Relaxed structures: TiW7

One point defect at a time was put into TiW7: W vacancy (next to 8 W); W vacancy (next to 2 Ti and 6 W). The perfect cell has 32 atoms. Its lattice was held, and the atoms relaxed.

TiW7 (Im-3m), relaxed in r2SCAN:
{"group": "Im-3m", "cell": {"a": 6.325}, "sites": [["Ti", "2a", 0, 0, 0], ["W", "6b", 0, 0, 0.5], ["W", "8c", 0.25, 0.25, 0.25]]}

A neutral W vacancy (next to 8 W) in TiW7 (Im-3m), 32-atom cell, relaxed in r2SCAN:
{"group": "I4/mmm", "cell": {"a": 8.944, "c": 12.649}, "sites": [["Ti", "4c", 0, 0.5, 0], ["Ti", "4e", 0, 0, 0.2509], ["W", "2b", 0, 0, 0.5], ["W", "4d", 0, 0.5, 0.25], ["W", "8f", 0.25, 0.25, 0.25], ["W", "8h", 0.249, 0.249, 0], ["W", "16n", 0, 0.2465, 0.1229], ["W", "16n", 0, 0.2505, 0.3745]]}

A neutral W vacancy (next to 8 W) in TiW7 (Im-3m), 32-atom cell, relaxed in PBEsol:
{"group": "I4/mmm", "cell": {"a": 8.898, "c": 12.584}, "sites": [["Ti", "4c", 0, 0.5, 0], ["Ti", "4e", 0, 0, 0.2507], ["W", "2b", 0, 0, 0.5], ["W", "4d", 0, 0.5, 0.25], ["W", "8f", 0.25, 0.25, 0.25], ["W", "8h", 0.249, 0.249, 0], ["W", "16n", 0, 0.2465, 0.1231], ["W", "16n", 0, 0.2503, 0.3746]]}

A neutral W vacancy (next to 2 Ti and 6 W) in TiW7 (Im-3m), 32-atom cell, relaxed in r2SCAN:
{"group": "R-3m", "cell": {"a": 8.944, "c": 21.909}, "sites": [["Ti", "6c", 0, 0, 0.1252], ["Ti", "6c", 0, 0, 0.3788], ["W", "3a", 0, 0, 0], ["W", "6c", 0, 0, 0.2502], ["W", "9d", 0, 0.5, 0.5], ["W", "9e", 0, 0.5, 0], ["W", "18h", 0.0009, 0.5005, 0.7505], ["W", "18h", 0.0013, 0.5007, 0.3748], ["W", "18h", 0.004, 0.502, 0.1258]]}

A neutral W vacancy (next to 2 Ti and 6 W) in TiW7 (Im-3m), 32-atom cell, relaxed in PBEsol:
{"group": "R-3m", "cell": {"a": 8.898, "c": 21.796}, "sites": [["Ti", "6c", 0, 0, 0.1253], ["Ti", "6c", 0, 0, 0.3784], ["W", "3a", 0, 0, 0], ["W", "6c", 0, 0, 0.2501], ["W", "9d", 0, 0.5, 0.5], ["W", "9e", 0, 0.5, 0], ["W", "18h", 0.0008, 0.5004, 0.7505], ["W", "18h", 0.001, 0.5005, 0.3749], ["W", "18h", 0.0041, 0.502, 0.1258]]}
